Crystal record: Ti6GaAs2 (P-62m)

This crystal was built from Ti6ZnAs2 (P-62m) by replacing Zn by Ga.

Method
Our DFT code relaxed the cell in r2SCAN, with our DFT code's soft PAW datasets, plane waves to 500 eV, Gaussian smearing of 0.1 eV. A copy was also relaxed with the hybrid HSE06 (our DFT code), PBEsol (our DFT code) and the machine-learned potential PET-OMat-S.

Computing times, on virtual CPUs of a shared AMD EPYC server
Method | k-points | One run
r2SCAN (our DFT code) | 5×5×9 | 42 s on 1 CPU
PBEsol (our DFT code) | 5×5×9 | 23 s on 1 CPU
r2SCAN+SOC (our DFT code) | 5×5×9 | 1.7 min on 1 CPU
mBEEF (VASP) | 5×5×9 | not given
HSE06 (our DFT code) | 5×5×9 | 50 s on 6 CPUs
PET-OMat-S | n/a | under 1 s on 1 CPU
One run is the wall time to compute the 9-atom cell from scratch, at fixed geometry with those k-points, plus any analysis of its bands, orbitals and charges, which differs between methods.

HSE06 tends to make a metal's bands too wide and its moments too large, so a GGA is often nearer to measurement. The density of states is a broadened average over interpolated bands, and can be 20% or more from the value at the Fermi level itself.

Structure
The crystal is hexagonal, P-62m (No. 189), with a = 6.837 Å, c = 3.591 Å. Its sites are Ti 3f (0, 0.5901, 0), 3g (0, 0.2543, 1/2); Ga 1a (0, 0, 0); As 2d (1/3, 2/3, 1/2).

Stability
At 0 K, r2SCAN finds no imaginary vibration in a supercell of 144 atoms.

Properties
Property | Method and value
Formation energy (eV/atom) | r2SCAN gives −0.791, HSE06 gives −0.801, PBEsol gives −0.754, PET-OMat-S gives −0.670
Volume per atom (Å³) | r2SCAN gives 16.15, HSE06 gives 15.97, PBEsol gives 15.74, PET-OMat-S gives 16.37
Bulk modulus (GPa) | HSE06 gives 146, PBEsol gives 144, PET-OMat-S gives 131
Density of states at E_F (states/eV per atom) | r2SCAN gives 0.40, HSE06 gives 0.28, PBEsol gives 0.42
Shear modulus (GPa) | HSE06 gives 81, PBEsol gives 77, PET-OMat-S gives 66
Debye temperature from elasticity (K) | HSE06 gives 489, PBEsol gives 476, PET-OMat-S gives 444
Highest phonon at Γ (cm⁻¹) | HSE06 gives 350, PBEsol gives 343, PET-OMat-S gives 328

It has no band gap in r2SCAN, and the states at the Fermi level are mainly Ti d. It has none in HSE06 either.